Relaxed structures: Mg2ZnC3N6

Hydrostatic pressure was applied to Mg2ZnC3N6. The atoms and the lattice relaxed at each pressure.

Mg2ZnC3N6 (C2/m), relaxed in BEEF-vdW (VASP):
{"group": "C2/m", "cell": {"a": 5.731, "b": 9.92, "c": 5.103, "beta": 111.92}, "sites": [["C", "2d", 0, 0.5, 0.5], ["C", "4h", 0, 0.1663, 0.5], ["Mg", "4g", 0, 0.3332, 0], ["N", "4i", 0.0841, 0.5, 0.7601], ["N", "8j", 0.0884, 0.1673, 0.7601], ["Zn", "2a", 0, 0, 0]]}

Mg2ZnC3N6 (C2/m), relaxed in HSE06 (our DFT code):
{"group": "C2/m", "cell": {"a": 5.665, "b": 9.81, "c": 5.054, "beta": 111.88}, "sites": [["C", "2d", 0, 0.5, 0.5], ["C", "4h", 0, 0.1658, 0.5], ["Mg", "4g", 0, 0.3332, 0], ["N", "4i", 0.086, 0.5, 0.7601], ["N", "8j", 0.0874, 0.1665, 0.76], ["Zn", "2a", 0, 0, 0]]}

Mg2ZnC3N6 (C2/m), relaxed in HSEsol (our DFT code):
{"group": "C2/m", "cell": {"a": 5.602, "b": 9.7, "c": 5.031, "beta": 111.7}, "sites": [["C", "2d", 0, 0.5, 0.5], ["C", "4h", 0, 0.1653, 0.5], ["Mg", "4g", 0, 0.3332, 0], ["N", "4i", 0.0875, 0.5, 0.7605], ["N", "8j", 0.087, 0.166, 0.7605], ["Zn", "2a", 0, 0, 0]]}

Mg2ZnC3N6 (C2/m), relaxed in LDA (CP2K):
{"group": "C2/m", "cell": {"a": 5.57, "b": 9.645, "c": 5.04, "beta": 111.63}, "sites": [["C", "2d", 0, 0.5, 0.5], ["C", "4h", 0, 0.1644, 0.5], ["Mg", "4g", 0, 0.3332, 0], ["N", "4i", 0.0889, 0.5, 0.7618], ["N", "8j", 0.0863, 0.1651, 0.7617], ["Zn", "2a", 0, 0, 0]]}

Mg2ZnC3N6 (C2/m), at 4 GPa, relaxed in r2SCAN (our DFT code):
{"group": "C2/m", "cell": {"a": 5.543, "b": 9.601, "c": 5.027, "beta": 111.34}, "sites": [["C", "2d", 0, 0.5, 0.5], ["C", "4h", 0, 0.1657, 0.5], ["Mg", "4g", 0, 0.3332, 0], ["N", "4i", 0.0878, 0.5, 0.7607], ["N", "8j", 0.088, 0.1663, 0.7607], ["Zn", "2a", 0, 0, 0]]}

Mg2ZnC3N6 (C2/m), at 4 GPa, relaxed in PBEsol (our DFT code):
{"group": "C2/m", "cell": {"a": 5.527, "b": 9.574, "c": 5.028, "beta": 111.23}, "sites": [["C", "2d", 0, 0.5, 0.5], ["C", "4h", 0, 0.1652, 0.5], ["Mg", "4g", 0, 0.3332, 0], ["N", "4i", 0.0895, 0.5, 0.7618], ["N", "8j", 0.0879, 0.1658, 0.7617], ["Zn", "2a", 0, 0, 0]]}

Mg2ZnC3N6 (C2/m), at 4 GPa, relaxed in BEEF-vdW (VASP):
{"group": "C2/m", "cell": {"a": 5.625, "b": 9.737, "c": 5.07, "beta": 111.57}, "sites": [["C", "2d", 0, 0.5, 0.5], ["C", "4h", 0, 0.1664, 0.5], ["Mg", "4g", 0, 0.3332, 0], ["N", "4i", 0.0847, 0.5, 0.7604], ["N", "8j", 0.0888, 0.1674, 0.7604], ["Zn", "2a", 0, 0, 0]]}

Mg2ZnC3N6 (C2/m), at 4 GPa, relaxed in HSE06 (our DFT code):
{"group": "C2/m", "cell": {"a": 5.569, "b": 9.645, "c": 5.02, "beta": 111.43}, "sites": [["C", "2d", 0, 0.5, 0.5], ["C", "4h", 0, 0.166, 0.5], ["Mg", "4g", 0, 0.3332, 0], ["N", "4i", 0.0868, 0.5, 0.7603], ["N", "8j", 0.0885, 0.1667, 0.7603], ["Zn", "2a", 0, 0, 0]]}

Mg2ZnC3N6 (C2/m), at 4 GPa, relaxed in HSEsol (our DFT code):
{"group": "C2/m", "cell": {"a": 5.511, "b": 9.546, "c": 4.995, "beta": 111.13}, "sites": [["C", "2d", 0, 0.5, 0.5], ["C", "4h", 0, 0.1656, 0.5], ["Mg", "4g", 0, 0.3332, 0], ["N", "4i", 0.0889, 0.5, 0.7607], ["N", "8j", 0.0888, 0.1662, 0.7607], ["Zn", "2a", 0, 0, 0]]}

Mg2ZnC3N6 (C2/m), at 8 GPa, relaxed in r2SCAN (our DFT code):
{"group": "C2/m", "cell": {"a": 5.445, "b": 9.492, "c": 4.802, "beta": 105.89}, "sites": [["C", "2d", 0, 0.5, 0.5], ["C", "4h", 0, 0.1662, 0.5], ["Mg", "4g", 0, 0.3333, 0], ["N", "4i", 0.1099, 0.5, 0.7577], ["N", "8j", 0.1114, 0.1664, 0.7571], ["Zn", "2a", 0, 0, 0]]}

Mg2ZnC3N6 (C2/m), at 8 GPa, relaxed in PBEsol (our DFT code):
{"group": "C2/m", "cell": {"a": 5.415, "b": 9.466, "c": 4.765, "beta": 104.77}, "sites": [["C", "2d", 0, 0.5, 0.5], ["C", "4h", 0, 0.1659, 0.5], ["Mg", "4g", 0, 0.3333, 0], ["N", "4i", 0.1149, 0.5, 0.7572], ["N", "8j", 0.1153, 0.1658, 0.7567], ["Zn", "2a", 0, 0, 0]]}

Mg2ZnC3N6 (C2/m), at 8 GPa, relaxed in BEEF-vdW (VASP):
{"group": "C2/m", "cell": {"a": 5.521, "b": 9.6, "c": 4.911, "beta": 107.75}, "sites": [["C", "2d", 0, 0.5, 0.5], ["C", "4h", 0, 0.1668, 0.5], ["Mg", "4g", 0, 0.3332, 0], ["N", "4i", 0.1005, 0.5, 0.7596], ["N", "8j", 0.105, 0.1674, 0.7586], ["Zn", "2a", 0, 0, 0]]}

Mg2ZnC3N6 (C2/m), at 8 GPa, relaxed in HSE06 (our DFT code):
{"group": "C2/m", "cell": {"a": 5.463, "b": 9.531, "c": 4.812, "beta": 106.38}, "sites": [["C", "2d", 0, 0.5, 0.5], ["C", "4h", 0, 0.1665, 0.5], ["Mg", "4g", 0, 0.3333, 0], ["N", "4i", 0.1074, 0.5, 0.7579], ["N", "8j", 0.11, 0.1668, 0.7571], ["Zn", "2a", 0, 0, 0]]}

Mg2ZnC3N6 (C2/m), at 8 GPa, relaxed in HSEsol (our DFT code):
{"group": "C2/m", "cell": {"a": 5.399, "b": 9.448, "c": 4.739, "beta": 104.84}, "sites": [["C", "2d", 0, 0.5, 0.5], ["C", "4h", 0, 0.1662, 0.5], ["Mg", "4g", 0, 0.3333, 0], ["N", "4i", 0.1139, 0.5, 0.7563], ["N", "8j", 0.1154, 0.1663, 0.7556], ["Zn", "2a", 0, 0, 0]]}

Mg2ZnC3N6 (C2/m), at 16 GPa, relaxed in r2SCAN (our DFT code):
{"group": "C2/m", "cell": {"a": 5.31, "b": 9.287, "c": 4.655, "beta": 102.82}, "sites": [["C", "2d", 0, 0.5, 0.5], ["C", "4h", 0, 0.1668, 0.5], ["Mg", "4g", 0, 0.3333, 0], ["N", "4i", 0.1203, 0.5, 0.7542], ["N", "8j", 0.1228, 0.1666, 0.7528], ["Zn", "2a", 0, 0, 0]]}

Mg2ZnC3N6 (C2/m), at 16 GPa, relaxed in PBEsol (our DFT code):
{"group": "C2/m", "cell": {"a": 5.275, "b": 9.258, "c": 4.621, "beta": 101.69}, "sites": [["C", "2d", 0, 0.5, 0.5], ["C", "4h", 0, 0.1667, 0.5], ["Mg", "4g", 0, 0.3333, 0], ["N", "4i", 0.1247, 0.5, 0.7531], ["N", "8j", 0.1265, 0.1662, 0.7519], ["Zn", "2a", 0, 0, 0]]}

Mg2ZnC3N6 (C2/m), at 16 GPa, relaxed in BEEF-vdW (VASP):
{"group": "C2/m", "cell": {"a": 5.365, "b": 9.376, "c": 4.705, "beta": 103.31}, "sites": [["C", "2d", 0, 0.5, 0.5], ["C", "4h", 0, 0.1674, 0.5], ["Mg", "4g", 0, 0.3333, 0], ["N", "4i", 0.1167, 0.5, 0.7553], ["N", "8j", 0.122, 0.1676, 0.753], ["Zn", "2a", 0, 0, 0]]}

Mg2ZnC3N6 (C2/m), at 16 GPa, relaxed in HSEsol (our DFT code):
{"group": "C2/m", "cell": {"a": 5.265, "b": 9.246, "c": 4.604, "beta": 101.98}, "sites": [["C", "2d", 0, 0.5, 0.5], ["C", "4h", 0, 0.1668, 0.5], ["Mg", "4g", 0, 0.3333, 0], ["N", "4i", 0.1232, 0.5, 0.7525], ["N", "8j", 0.1258, 0.1667, 0.7511], ["Zn", "2a", 0, 0, 0]]}

Mg2ZnC3N6 (C2/m), at 16 GPa, relaxed in LDA (CP2K):
{"group": "C2/m", "cell": {"a": 5.242, "b": 9.207, "c": 4.612, "beta": 101.67}, "sites": [["C", "2d", 0, 0.5, 0.5], ["C", "4h", 0, 0.166, 0.5], ["Mg", "4g", 0, 0.3332, 0], ["N", "4i", 0.1238, 0.5, 0.7534], ["N", "8j", 0.1251, 0.1659, 0.7524], ["Zn", "2a", 0, 0, 0]]}
